Relaxed structures: GdCuO2

In GdCuO2, every Cu atom was replaced by Li or Ag. Each began in the structure of GdCuO2, and the atoms and the lattice relaxed within its symmetry.

GdCuO2 (P63/mmc), spin-polarized, relaxed in r2SCAN (VASP):
{"group": "P6_3/mmc", "cell": {"a": 3.61, "c": 11.368}, "sites": [["Cu", "2c", "1/3", "2/3", 0.25], ["Gd", "2a", 0, 0, 0], ["O", "4f", "1/3", "2/3", 0.0907]]}
